Relaxed structures: SnSi7C8

One point defect at a time was put into SnSi7C8: Si-on-C antisite (site 3 of 8); C vacancy (site 6 of 8); Si interstitial. The perfect cell has 32 atoms. Its lattice was held, and the atoms relaxed.

A neutral Si-on-C antisite (site 3 of 8) in SnSi7C8 (Pm), 32-atom cell, relaxed in PBE:
32
Lattice="6.3041 0 0 3.152 0.0001 -5.4719 -3.152 10.3559 0" pbc="T T T"
C 3.152 0.052 -5.461
Si 6.304 1.894 -5.471
Si 3.152 1.958 -5.464
Sn 3.152 7.374 -5.47
C 4.755 2.489 -4.534
C 7.853 2.489 -4.534
Si 1.427 4.367 -4.441
Si 4.877 4.367 -4.441
Si 0 9.751 -3.631
Si 3.152 9.781 -3.6
C 0 7.839 -3.515
C 3.152 7.899 -3.463
C 1.588 0.046 -2.743
C 4.716 0.046 -2.743
Si 1.582 1.902 -2.742
Si 4.722 1.902 -2.742
C 1.584 5.187 -2.731
C 4.72 5.187 -2.731
Si 1.577 7.172 -2.728
Si 4.727 7.172 -2.728
Si 0 4.422 -2.027
C 6.304 2.511 -1.87
C 3.152 2.546 -1.838
Si 3.152 4.459 -1.837
C -1.629 7.971 -1.085
C 1.629 7.971 -1.085
Si -1.601 9.804 -0.944
Si 1.601 9.804 -0.944
C 3.152 4.943 -0.002
Si 0 5.045 -0.001
Sn 3.152 7.071 -0.001
C 0 10.355 -0.001

A neutral Si-on-C antisite (site 3 of 8) in SnSi7C8 (Pm), 32-atom cell, relaxed in r2SCAN:
32
Lattice="6.2695 0 0 3.1348 0.0003 -5.4426 -3.1348 10.3001 -0.0005" pbc="T T T"
C 3.135 0.049 -5.433
Si 3.135 1.943 -5.435
Si 6.27 1.883 -5.441
Si 3.135 5.027 -5.442
Sn 3.135 7.338 -5.441
C 4.729 2.476 -4.51
C 7.81 2.476 -4.51
Si 1.422 4.345 -4.42
Si 4.848 4.345 -4.42
Si 0 9.698 -3.612
Si 3.135 9.727 -3.582
C 0 7.796 -3.498
C 3.135 7.857 -3.447
C 1.579 0.046 -2.729
C 4.691 0.046 -2.729
Si 1.573 1.892 -2.728
Si 4.696 1.892 -2.728
C 1.574 5.157 -2.717
C 4.695 5.157 -2.717
Si 1.569 7.135 -2.713
Si 4.701 7.135 -2.713
Si 0 4.4 -2.01
C 6.27 2.499 -1.859
C 3.135 2.532 -1.827
Si 3.135 4.435 -1.826
C -1.619 7.927 -1.078
C 1.619 7.927 -1.078
Si -1.593 9.748 -0.941
Si 1.593 9.748 -0.941
C 3.135 4.919 -0.001
Sn 3.135 7.034 -0.003
C 0 10.299 -0.002

A neutral C vacancy (site 6 of 8) in SnSi7C8 (Pm), 32-atom cell, relaxed in PBE:
31
Lattice="6.3041 0 0 3.152 0.0001 -5.4719 -3.152 10.3559 0" pbc="T T T"
Sn 3.169 7.073 -5.455
Sn 6.287 7.073 -5.455
C 3.185 4.904 -5.385
C 6.271 4.904 -5.385
C 7.88 2.534 -4.554
Si 1.576 4.425 -4.496
Si 4.728 4.34 -4.356
Si -0.003 9.774 -3.663
Si 3.155 9.774 -3.663
C -0.004 7.862 -3.504
C 3.156 7.862 -3.504
C 1.576 0.053 -2.759
C 4.728 0.128 -2.829
Si 1.576 1.935 -2.758
Si 4.728 2.083 -2.836
C 1.576 5.197 -2.697
Si 1.576 7.167 -2.734
Si 4.728 7.186 -2.697
C 4.728 5.238 -2.615
C 3.146 2.595 -1.882
C 6.31 2.595 -1.882
Si 0.016 4.505 -1.776
Si 3.136 4.505 -1.776
C 1.576 7.917 -1.079
C -1.576 7.916 -1.026
Si -1.576 9.771 -0.951
Si 1.576 9.788 -1.001
Si -0.09 1.89 -0.1
Si 3.242 1.89 -0.1
C 0.017 10.355 -0.042
C 3.135 10.355 -0.042

A neutral C vacancy (site 6 of 8) in SnSi7C8 (Pm), 32-atom cell, relaxed in r2SCAN:
31
Lattice="6.2695 0 0 3.1348 0.0003 -5.4426 -3.1348 10.3001 -0.0005" pbc="T T T"
C 3.168 4.882 -5.35
C 6.236 4.882 -5.35
Sn 3.152 7.038 -5.425
Sn 6.252 7.038 -5.425
C 7.837 2.518 -4.534
Si 1.567 4.399 -4.471
Si 4.702 4.328 -4.321
Si -0.003 9.72 -3.647
Si 3.138 9.72 -3.647
C -0.004 7.818 -3.486
C 3.139 7.818 -3.486
C 4.702 0.13 -2.82
Si 4.702 2.083 -2.834
C 1.567 0.052 -2.747
Si 1.567 1.925 -2.746
C 1.567 5.168 -2.68
Si 1.567 7.129 -2.719
Si 4.702 7.15 -2.679
C 4.702 5.214 -2.591
C 3.129 2.581 -1.873
C 6.275 2.581 -1.873
Si 0.017 4.481 -1.76
Si 3.117 4.481 -1.76
C 1.567 7.871 -1.072
C -1.567 7.871 -1.017
Si 1.567 9.731 -1.001
Si -1.567 9.714 -0.949
Si -0.085 1.873 -0.104
Si 3.22 1.873 -0.104
C 0.018 10.294 -0.047
C 3.117 10.294 -0.047

A neutral Si interstitial in SnSi7C8 (Pm), 32-atom cell, relaxed in PBE:
33
Lattice="6.3041 0 0 3.152 0.0001 -5.4719 -3.152 10.3559 0" pbc="T T T"
C 3.152 0.008 -5.468
Si 3.152 1.92 -5.461
C 4.732 2.534 -4.565
C 7.876 2.534 -4.565
Si 1.579 4.408 -4.558
Si 4.725 4.408 -4.558
Si 3.152 10.285 -3.692
Si 0 9.781 -3.641
C 3.152 7.174 -3.548
C 0 7.823 -3.549
C 1.674 0.178 -2.754
C 4.63 0.178 -2.754
Si 1.459 6.89 -2.812
Si 4.845 6.89 -2.812
Si 1.608 2.004 -2.74
Si 4.696 2.004 -2.74
C 1.509 5.027 -2.708
C 4.795 5.027 -2.708
Si 3.152 8.558 -2.425
C 6.304 2.478 -1.82
C 3.152 2.638 -1.833
Si 0 4.336 -1.792
Si 3.152 4.481 -1.841
C -1.661 7.985 -1.261
C 1.661 7.985 -1.261
Si -1.567 9.86 -0.976
Si 1.567 9.86 -0.976
Sn 0 7.032 -0.151
C 3.152 0.092 -0.083
Si 3.152 1.995 -0.034
C 0 4.879 -0.002
C 3.152 4.953 -0.01
Sn 3.152 7.066 -0.013

A neutral Si interstitial in SnSi7C8 (Pm), 32-atom cell, relaxed in r2SCAN:
33
Lattice="6.2695 0 0 3.1348 0.0003 -5.4426 -3.1348 10.3001 -0.0005" pbc="T T T"
C 3.135 0.013 -5.436
Si 3.135 1.911 -5.433
C 4.707 2.523 -4.542
C 7.833 2.523 -4.542
Si 1.57 4.385 -4.537
Si 4.699 4.385 -4.537
Si 3.135 10.209 -3.676
Si 0 9.733 -3.622
C 3.135 7.139 -3.529
C 0 7.781 -3.53
Si 1.453 6.857 -2.797
Si 4.816 6.857 -2.797
C 1.664 0.18 -2.742
C 4.605 0.18 -2.742
Si 1.599 1.992 -2.726
Si 4.671 1.992 -2.726
C 1.502 5.004 -2.695
C 4.768 5.004 -2.695
Si 3.135 8.506 -2.405
C 6.27 2.47 -1.81
C 3.135 2.622 -1.824
Si 0 4.317 -1.784
Si 3.135 4.454 -1.831
C -1.65 7.934 -1.247
C 1.65 7.934 -1.247
Si -1.565 9.804 -0.976
Si 1.565 9.804 -0.976
C 3.135 0.088 -0.086
Sn 0 6.995 -0.145
Si 3.135 1.978 -0.035
C 0 4.86 -0.004
C 3.135 4.932 -0.013
Sn 3.135 7.029 -0.007
